Relaxed structures: ZnCd2C3N6

Biaxial strain was applied to ZnCd2C3N6 in the (010) plane. Positive strain is tensile. Indices refer to the conventional cell of the ordered crystal (C2/m). On the hexagonal axes of the simpler crystal in which Zn and Cd aren't told apart, (010) is of the type {11-20}. The atoms and the rest of the lattice relaxed, so that the only stress is the imposed one.

ZnCd2C3N6 (C2/m), relaxed in optPBE-vdW (VASP):
{"group": "C2/m", "cell": {"a": 6.061, "b": 10.502, "c": 5.232, "beta": 112.64}, "sites": [["C", "2d", 0, 0.5, 0.5], ["C", "4h", 0, 0.1559, 0.5], ["Cd", "4g", 0, 0.3328, 0], ["N", "4i", 0.1049, 0.5, 0.7551], ["N", "8j", 0.0746, 0.1553, 0.7559], ["Zn", "2a", 0, 0, 0]]}

ZnCd2C3N6 (C2/m), relaxed in optB88-vdW (CP2K):
{"group": "C2/m", "cell": {"a": 6.04, "b": 10.468, "c": 5.216, "beta": 112.51}, "sites": [["C", "2d", 0, 0.5, 0.5], ["C", "4h", 0, 0.1556, 0.5], ["Cd", "4g", 0, 0.3328, 0], ["N", "4i", 0.1056, 0.5, 0.7557], ["N", "8j", 0.0753, 0.1551, 0.7567], ["Zn", "2a", 0, 0, 0]]}

ZnCd2C3N6 (C2/m), -1% biaxial strain in the (010) plane, relaxed in r2SCAN (our DFT code):
{"group": "C2/m", "cell": {"a": 5.907, "b": 10.455, "c": 5.122, "beta": 112.55}, "sites": [["C", "2d", 0, 0.5, 0.5], ["C", "4h", 0, 0.1557, 0.5], ["Cd", "4g", 0, 0.3328, 0], ["N", "4i", 0.1062, 0.5, 0.7579], ["N", "8j", 0.0747, 0.1553, 0.7587], ["Zn", "2a", 0, 0, 0]]}

ZnCd2C3N6 (C2/m), -1% biaxial strain in the (010) plane, relaxed in PBEsol (our DFT code):
{"group": "C2/m", "cell": {"a": 5.873, "b": 10.4, "c": 5.107, "beta": 112.47}, "sites": [["C", "2d", 0, 0.5, 0.5], ["C", "4h", 0, 0.1559, 0.5], ["Cd", "4g", 0, 0.3328, 0], ["N", "4i", 0.1066, 0.5, 0.7599], ["N", "8j", 0.0756, 0.1554, 0.7607], ["Zn", "2a", 0, 0, 0]]}

ZnCd2C3N6 (C2/m), -1% biaxial strain in the (010) plane, relaxed in optPBE-vdW (VASP):
{"group": "C2/m", "cell": {"a": 6.0, "b": 10.617, "c": 5.18, "beta": 112.63}, "sites": [["C", "2d", 0, 0.5, 0.5], ["C", "4h", 0, 0.1559, 0.5], ["Cd", "4g", 0, 0.3328, 0], ["N", "4i", 0.1059, 0.5, 0.7573], ["N", "8j", 0.0749, 0.1553, 0.7581], ["Zn", "2a", 0, 0, 0]]}

ZnCd2C3N6 (C2/m), -1% biaxial strain in the (010) plane, relaxed in r2SCAN+D3(BJ)-ATM (our DFT code):
{"group": "C2/m", "cell": {"a": 5.882, "b": 10.413, "c": 5.118, "beta": 112.47}, "sites": [["C", "2d", 0, 0.5, 0.5], ["C", "4h", 0, 0.1557, 0.5], ["Cd", "4g", 0, 0.3328, 0], ["N", "4i", 0.1062, 0.5, 0.7579], ["N", "8j", 0.0743, 0.1552, 0.7586], ["Zn", "2a", 0, 0, 0]]}

ZnCd2C3N6 (C2/m), -1% biaxial strain in the (010) plane, relaxed in optB88-vdW (CP2K):
{"group": "C2/m", "cell": {"a": 5.98, "b": 10.584, "c": 5.162, "beta": 112.47}, "sites": [["C", "2d", 0, 0.5, 0.5], ["C", "4h", 0, 0.1556, 0.5], ["Cd", "4g", 0, 0.3328, 0], ["N", "4i", 0.1064, 0.5, 0.758], ["N", "8j", 0.0755, 0.1551, 0.7589], ["Zn", "2a", 0, 0, 0]]}

ZnCd2C3N6 (C2/m), +1% biaxial strain in the (010) plane, relaxed in r2SCAN (our DFT code):
{"group": "C2/m", "cell": {"a": 6.026, "b": 10.235, "c": 5.226, "beta": 112.55}, "sites": [["C", "2d", 0, 0.5, 0.5], ["C", "4h", 0, 0.1558, 0.5], ["Cd", "4g", 0, 0.3328, 0], ["N", "4i", 0.1044, 0.5, 0.7534], ["N", "8j", 0.0742, 0.1553, 0.7543], ["Zn", "2a", 0, 0, 0]]}

ZnCd2C3N6 (C2/m), +1% biaxial strain in the (010) plane, relaxed in PBEsol (our DFT code):
{"group": "C2/m", "cell": {"a": 5.991, "b": 10.174, "c": 5.211, "beta": 112.47}, "sites": [["C", "2d", 0, 0.5, 0.5], ["C", "4h", 0, 0.1559, 0.5], ["Cd", "4g", 0, 0.3328, 0], ["N", "4i", 0.1048, 0.5, 0.7554], ["N", "8j", 0.0751, 0.1555, 0.7562], ["Zn", "2a", 0, 0, 0]]}

ZnCd2C3N6 (C2/m), +1% biaxial strain in the (010) plane, relaxed in optPBE-vdW (VASP):
{"group": "C2/m", "cell": {"a": 6.122, "b": 10.397, "c": 5.284, "beta": 112.63}, "sites": [["C", "2d", 0, 0.5, 0.5], ["C", "4h", 0, 0.1559, 0.5], ["Cd", "4g", 0, 0.3328, 0], ["N", "4i", 0.1036, 0.5, 0.7529], ["N", "8j", 0.0741, 0.1554, 0.7537], ["Zn", "2a", 0, 0, 0]]}

ZnCd2C3N6 (C2/m), +1% biaxial strain in the (010) plane, relaxed in r2SCAN+D3(BJ)-ATM (our DFT code):
{"group": "C2/m", "cell": {"a": 6.001, "b": 10.191, "c": 5.221, "beta": 112.47}, "sites": [["C", "2d", 0, 0.5, 0.5], ["C", "4h", 0, 0.1558, 0.5], ["Cd", "4g", 0, 0.3328, 0], ["N", "4i", 0.1049, 0.5, 0.7533], ["N", "8j", 0.0743, 0.1553, 0.7542], ["Zn", "2a", 0, 0, 0]]}

ZnCd2C3N6 (C2/m), +1% biaxial strain in the (010) plane, relaxed in optB88-vdW (CP2K):
{"group": "C2/m", "cell": {"a": 6.101, "b": 10.36, "c": 5.266, "beta": 112.47}, "sites": [["C", "2d", 0, 0.5, 0.5], ["C", "4h", 0, 0.1557, 0.5], ["Cd", "4g", 0, 0.3329, 0], ["N", "4i", 0.1058, 0.5, 0.7533], ["N", "8j", 0.0759, 0.1552, 0.7546], ["Zn", "2a", 0, 0, 0]]}

ZnCd2C3N6 (C2/m), +2% biaxial strain in the (010) plane, relaxed in r2SCAN (our DFT code):
{"group": "C2/m", "cell": {"a": 6.086, "b": 10.138, "c": 5.277, "beta": 112.55}, "sites": [["C", "2d", 0, 0.5, 0.5], ["C", "4h", 0, 0.1559, 0.5], ["Cd", "4g", 0, 0.3328, 0], ["N", "4i", 0.103, 0.5, 0.7513], ["N", "8j", 0.0735, 0.1554, 0.7521], ["Zn", "2a", 0, 0, 0]]}

ZnCd2C3N6 (C2/m), +2% biaxial strain in the (010) plane, relaxed in PBEsol (our DFT code):
{"group": "C2/m", "cell": {"a": 6.051, "b": 10.076, "c": 5.262, "beta": 112.47}, "sites": [["C", "2d", 0, 0.5, 0.5], ["C", "4h", 0, 0.156, 0.5], ["Cd", "4g", 0, 0.3328, 0], ["N", "4i", 0.1034, 0.5, 0.7532], ["N", "8j", 0.0742, 0.1555, 0.754], ["Zn", "2a", 0, 0, 0]]}

ZnCd2C3N6 (C2/m), +2% biaxial strain in the (010) plane, relaxed in optPBE-vdW (VASP):
{"group": "C2/m", "cell": {"a": 6.182, "b": 10.302, "c": 5.337, "beta": 112.63}, "sites": [["C", "2d", 0, 0.5, 0.5], ["C", "4h", 0, 0.156, 0.5], ["Cd", "4g", 0, 0.3328, 0], ["N", "4i", 0.102, 0.5, 0.7508], ["N", "8j", 0.0732, 0.1554, 0.7515], ["Zn", "2a", 0, 0, 0]]}

ZnCd2C3N6 (C2/m), +2% biaxial strain in the (010) plane, relaxed in r2SCAN+D3(BJ)-ATM (our DFT code):
{"group": "C2/m", "cell": {"a": 6.06, "b": 10.094, "c": 5.273, "beta": 112.47}, "sites": [["C", "2d", 0, 0.5, 0.5], ["C", "4h", 0, 0.1559, 0.5], ["Cd", "4g", 0, 0.3328, 0], ["N", "4i", 0.1036, 0.5, 0.7512], ["N", "8j", 0.0737, 0.1554, 0.7521], ["Zn", "2a", 0, 0, 0]]}

ZnCd2C3N6 (C2/m), +2% biaxial strain in the (010) plane, relaxed in optB88-vdW (CP2K):
{"group": "C2/m", "cell": {"a": 6.161, "b": 10.266, "c": 5.318, "beta": 112.47}, "sites": [["C", "2d", 0, 0.5, 0.5], ["C", "4h", 0, 0.1557, 0.5], ["Cd", "4g", 0, 0.3329, 0], ["N", "4i", 0.1034, 0.5, 0.7513], ["N", "8j", 0.0749, 0.1552, 0.7524], ["Zn", "2a", 0, 0, 0]]}

ZnCd2C3N6 (C2/m), +2% biaxial strain in the (010) plane, other dimensions held, relaxed in r2SCAN (our DFT code):
{"group": "C2/m", "cell": {"a": 6.086, "b": 10.34, "c": 5.277, "beta": 112.55}, "sites": [["C", "2d", 0, 0.5, 0.5], ["C", "4h", 0, 0.1557, 0.5], ["Cd", "4g", 0, 0.3328, 0], ["N", "4i", 0.1018, 0.5, 0.7518], ["N", "8j", 0.0734, 0.1552, 0.7524], ["Zn", "2a", 0, 0, 0]]}

ZnCd2C3N6 (C2/m), +2% biaxial strain in the (010) plane, other dimensions held, relaxed in PBEsol (our DFT code):
{"group": "C2/m", "cell": {"a": 6.051, "b": 10.283, "c": 5.262, "beta": 112.47}, "sites": [["C", "2d", 0, 0.5, 0.5], ["C", "4h", 0, 0.1558, 0.5], ["Cd", "4g", 0, 0.3328, 0], ["N", "4i", 0.1022, 0.5, 0.7537], ["N", "8j", 0.0742, 0.1554, 0.7543], ["Zn", "2a", 0, 0, 0]]}

ZnCd2C3N6 (C2/m), +2% biaxial strain in the (010) plane, other dimensions held, relaxed in optPBE-vdW (VASP):
{"group": "C2/m", "cell": {"a": 6.182, "b": 10.503, "c": 5.337, "beta": 112.63}, "sites": [["C", "2d", 0, 0.5, 0.5], ["C", "4h", 0, 0.1558, 0.5], ["Cd", "4g", 0, 0.3328, 0], ["N", "4i", 0.101, 0.5, 0.7511], ["N", "8j", 0.0732, 0.1553, 0.7518], ["Zn", "2a", 0, 0, 0]]}

ZnCd2C3N6 (C2/m), +2% biaxial strain in the (010) plane, other dimensions held, relaxed in r2SCAN+D3(BJ)-ATM (our DFT code):
{"group": "C2/m", "cell": {"a": 6.06, "b": 10.297, "c": 5.273, "beta": 112.47}, "sites": [["C", "2d", 0, 0.5, 0.5], ["C", "4h", 0, 0.1557, 0.5], ["Cd", "4g", 0, 0.3328, 0], ["N", "4i", 0.1023, 0.5, 0.7516], ["N", "8j", 0.0734, 0.1552, 0.7523], ["Zn", "2a", 0, 0, 0]]}

ZnCd2C3N6 (C2/m), +2% biaxial strain in the (010) plane, other dimensions held, relaxed in optB88-vdW (CP2K):
{"group": "C2/m", "cell": {"a": 6.161, "b": 10.469, "c": 5.318, "beta": 112.47}, "sites": [["C", "2d", 0, 0.5, 0.5], ["C", "4h", 0, 0.1554, 0.5], ["Cd", "4g", 0, 0.3328, 0], ["N", "4i", 0.1014, 0.5, 0.7518], ["N", "8j", 0.0742, 0.1549, 0.7526], ["Zn", "2a", 0, 0, 0]]}
